Relaxed structures: HfZrTa2NbC5

Biaxial strain was applied to HfZrTa2NbC5 in the (001) plane. Positive strain is tensile. Indices refer to the conventional cell of the ordered crystal (Imm2). The atoms and the rest of the lattice relaxed, so that the only stress is the imposed one.

HfZrTa2NbC5 (Imm2), relaxed in r2SCAN (VASP):
{"group": "Imm2", "cell": {"a": 3.215, "b": 4.543, "c": 16.089}, "sites": [["C", "2b", 0, 0.5, 0.0044], ["C", "2b", 0, 0.5, 0.1975], ["C", "2b", 0, 0.5, 0.4035], ["C", "2b", 0, 0.5, 0.5986], ["C", "2b", 0, 0.5, 0.7963], ["Hf", "2a", 0, 0, 0.7983], ["Nb", "2a", 0, 0, 0.1979], ["Ta", "2a", 0, 0, 0.002], ["Ta", "2a", 0, 0, 0.6008], ["Zr", "2a", 0, 0, 0.4006]]}

HfZrTa2NbC5 (Imm2), relaxed in PBEsol (VASP):
{"group": "Imm2", "cell": {"a": 3.192, "b": 4.513, "c": 15.988}, "sites": [["C", "2b", 0, 0.5, 0.0042], ["C", "2b", 0, 0.5, 0.1974], ["C", "2b", 0, 0.5, 0.4035], ["C", "2b", 0, 0.5, 0.599], ["C", "2b", 0, 0.5, 0.7962], ["Hf", "2a", 0, 0, 0.7986], ["Nb", "2a", 0, 0, 0.1981], ["Ta", "2a", 0, 0, 0.0017], ["Ta", "2a", 0, 0, 0.6007], ["Zr", "2a", 0, 0, 0.4006]]}

HfZrTa2NbC5 (Imm2), -3% biaxial strain in the (001) plane, relaxed in r2SCAN (VASP):
{"group": "Imm2", "cell": {"a": 3.118, "b": 4.406, "c": 16.375}, "sites": [["C", "2b", 0, 0.5, 0.0044], ["C", "2b", 0, 0.5, 0.1974], ["C", "2b", 0, 0.5, 0.4036], ["C", "2b", 0, 0.5, 0.5987], ["C", "2b", 0, 0.5, 0.7963], ["Hf", "2a", 0, 0, 0.798], ["Nb", "2a", 0, 0, 0.1981], ["Ta", "2a", 0, 0, 0.0019], ["Ta", "2a", 0, 0, 0.6008], ["Zr", "2a", 0, 0, 0.4007]]}

HfZrTa2NbC5 (Imm2), -3% biaxial strain in the (001) plane, relaxed in PBEsol (VASP):
{"group": "Imm2", "cell": {"a": 3.096, "b": 4.378, "c": 16.282}, "sites": [["C", "2b", 0, 0.5, 0.0041], ["C", "2b", 0, 0.5, 0.1973], ["C", "2b", 0, 0.5, 0.4036], ["C", "2b", 0, 0.5, 0.5991], ["C", "2b", 0, 0.5, 0.7962], ["Hf", "2a", 0, 0, 0.7982], ["Nb", "2a", 0, 0, 0.1982], ["Ta", "2a", 0, 0, 0.0018], ["Ta", "2a", 0, 0, 0.6007], ["Zr", "2a", 0, 0, 0.4007]]}

HfZrTa2NbC5 (Imm2), -1.5% biaxial strain in the (001) plane, relaxed in r2SCAN (VASP):
{"group": "Imm2", "cell": {"a": 3.166, "b": 4.474, "c": 16.227}, "sites": [["C", "2b", 0, 0.5, 0.0044], ["C", "2b", 0, 0.5, 0.1975], ["C", "2b", 0, 0.5, 0.4036], ["C", "2b", 0, 0.5, 0.5987], ["C", "2b", 0, 0.5, 0.7963], ["Hf", "2a", 0, 0, 0.7982], ["Nb", "2a", 0, 0, 0.198], ["Ta", "2a", 0, 0, 0.0019], ["Ta", "2a", 0, 0, 0.6008], ["Zr", "2a", 0, 0, 0.4006]]}

HfZrTa2NbC5 (Imm2), -1.5% biaxial strain in the (001) plane, relaxed in PBEsol (VASP):
{"group": "Imm2", "cell": {"a": 3.144, "b": 4.445, "c": 16.131}, "sites": [["C", "2b", 0, 0.5, 0.0041], ["C", "2b", 0, 0.5, 0.1974], ["C", "2b", 0, 0.5, 0.4035], ["C", "2b", 0, 0.5, 0.5991], ["C", "2b", 0, 0.5, 0.7962], ["Hf", "2a", 0, 0, 0.7984], ["Nb", "2a", 0, 0, 0.1981], ["Ta", "2a", 0, 0, 0.0018], ["Ta", "2a", 0, 0, 0.6007], ["Zr", "2a", 0, 0, 0.4007]]}

HfZrTa2NbC5 (Imm2), +1.5% biaxial strain in the (001) plane, relaxed in r2SCAN (VASP):
{"group": "Imm2", "cell": {"a": 3.263, "b": 4.611, "c": 15.962}, "sites": [["C", "2b", 0, 0.5, 0.0044], ["C", "2b", 0, 0.5, 0.1976], ["C", "2b", 0, 0.5, 0.4035], ["C", "2b", 0, 0.5, 0.5986], ["C", "2b", 0, 0.5, 0.7963], ["Hf", "2a", 0, 0, 0.7985], ["Nb", "2a", 0, 0, 0.1977], ["Ta", "2a", 0, 0, 0.0021], ["Ta", "2a", 0, 0, 0.6009], ["Zr", "2a", 0, 0, 0.4005]]}

HfZrTa2NbC5 (Imm2), +1.5% biaxial strain in the (001) plane, relaxed in PBEsol (VASP):
{"group": "Imm2", "cell": {"a": 3.24, "b": 4.581, "c": 15.854}, "sites": [["C", "2b", 0, 0.5, 0.0042], ["C", "2b", 0, 0.5, 0.1975], ["C", "2b", 0, 0.5, 0.4035], ["C", "2b", 0, 0.5, 0.599], ["C", "2b", 0, 0.5, 0.7962], ["Hf", "2a", 0, 0, 0.7987], ["Nb", "2a", 0, 0, 0.1979], ["Ta", "2a", 0, 0, 0.0018], ["Ta", "2a", 0, 0, 0.6008], ["Zr", "2a", 0, 0, 0.4005]]}

HfZrTa2NbC5 (Imm2), +3% biaxial strain in the (001) plane, relaxed in r2SCAN (VASP):
{"group": "Imm2", "cell": {"a": 3.311, "b": 4.679, "c": 15.842}, "sites": [["C", "2b", 0, 0.5, 0.0044], ["C", "2b", 0, 0.5, 0.1976], ["C", "2b", 0, 0.5, 0.4034], ["C", "2b", 0, 0.5, 0.5986], ["C", "2b", 0, 0.5, 0.7963], ["Hf", "2a", 0, 0, 0.7987], ["Nb", "2a", 0, 0, 0.1976], ["Ta", "2a", 0, 0, 0.0021], ["Ta", "2a", 0, 0, 0.6009], ["Zr", "2a", 0, 0, 0.4004]]}

HfZrTa2NbC5 (Imm2), +3% biaxial strain in the (001) plane, relaxed in PBEsol (VASP):
{"group": "Imm2", "cell": {"a": 3.288, "b": 4.648, "c": 15.73}, "sites": [["C", "2b", 0, 0.5, 0.0042], ["C", "2b", 0, 0.5, 0.1975], ["C", "2b", 0, 0.5, 0.4035], ["C", "2b", 0, 0.5, 0.5989], ["C", "2b", 0, 0.5, 0.7962], ["Hf", "2a", 0, 0, 0.7988], ["Nb", "2a", 0, 0, 0.1978], ["Ta", "2a", 0, 0, 0.0019], ["Ta", "2a", 0, 0, 0.6008], ["Zr", "2a", 0, 0, 0.4005]]}

HfZrTa2NbC5 (Imm2), +3% biaxial strain in the (001) plane, other dimensions held, relaxed in r2SCAN (VASP):
{"group": "Imm2", "cell": {"a": 3.311, "b": 4.679, "c": 16.09}, "sites": [["C", "2b", 0, 0.5, 0.0046], ["C", "2b", 0, 0.5, 0.1974], ["C", "2b", 0, 0.5, 0.4036], ["C", "2b", 0, 0.5, 0.5984], ["C", "2b", 0, 0.5, 0.7963], ["Hf", "2a", 0, 0, 0.7984], ["Nb", "2a", 0, 0, 0.1975], ["Ta", "2a", 0, 0, 0.0023], ["Ta", "2a", 0, 0, 0.6009], ["Zr", "2a", 0, 0, 0.4005]]}

HfZrTa2NbC5 (Imm2), +3% biaxial strain in the (001) plane, other dimensions held, relaxed in PBEsol (VASP):
{"group": "Imm2", "cell": {"a": 3.288, "b": 4.648, "c": 15.988}, "sites": [["C", "2b", 0, 0.5, 0.0044], ["C", "2b", 0, 0.5, 0.1973], ["C", "2b", 0, 0.5, 0.4036], ["C", "2b", 0, 0.5, 0.5988], ["C", "2b", 0, 0.5, 0.7961], ["Hf", "2a", 0, 0, 0.7986], ["Nb", "2a", 0, 0, 0.1977], ["Ta", "2a", 0, 0, 0.002], ["Ta", "2a", 0, 0, 0.6008], ["Zr", "2a", 0, 0, 0.4006]]}
